Crystal record: B4AlSbP2As2 (Imm2)

This crystal was derived from Ga4AlP3As2 (Imm2; itself made from GaP by substitution) by replacing Ga by B, then replacing 33.3% of the P by Sb in an ordered pattern.

r2SCAN: meta-GGA DFT (VASP), gave the structure
PBEsol: plane-wave DFT (Quantum ESPRESSO), relaxed for itself
PET-MAD-S 1.6: machine-learned potential, relaxed for itself
LDA: plane-wave DFT (VASP), relaxed for itself

Computing times, on virtual CPUs of a shared Intel Xeon server
Method | k-points | One run
r2SCAN (VASP) | 9×9×9 | not given
r2SCAN (GPAW) | 9×9×9 | 33 min on 8 CPUs
PBEsol (Quantum ESPRESSO) | 9×9×9 | not given
LDA (VASP) | 9×9×9 | not given
SCAN (VASP) | 9×9×9 | not given
PET-MAD-S 1.6 | n/a | under 1 s on 1 CPU
One run is the wall time to compute the 10-atom cell from scratch, at fixed geometry with those k-points, plus any analysis of its bands, orbitals and charges, which differs between methods.

The formation energy's elemental references include orthorhombic P. The density of states is a broadened average over interpolated bands, and can be 20% or more from the value at the Fermi level itself.

Property | r2SCAN | PBEsol | PET-MAD-S 1.6 | LDA
Formation energy (eV/atom) | −0.068 | −0.023 | −0.081 | −0.028
Volume per atom (Å³) | 15.01 | 14.87 | 15.06 | 14.64
Bulk modulus (GPa) | n/a | n/a | 122 | n/a
Density of states within 0.4 eV of E_F (states/eV per atom) | 0.11 | 0.12 | n/a | 0.12

It has no band gap in r2SCAN.

At 0 K, PET-MAD-S 1.6 finds a vibration that is very soft or unstable.

The crystal is orthorhombic (Imm2). Its primitive cell in fractional coordinates:
a, b, c = 3.298, 4.888, 9.766 Å; α, β, γ = 75.51°, 99.72°, 90°
Al 0 0.912 0
Sb 0.5 0.3505 0
P 0.879 0.8653 0.7581
P 0.121 0.6234 0.2419
B 0.3795 0.6397 0.7589
B 0.7965 0.1927 0.593
B 0.2035 0.7857 0.407
B 0.6205 0.3986 0.2411
As 0.2961 0.445 0.5922
As 0.7039 0.0371 0.4078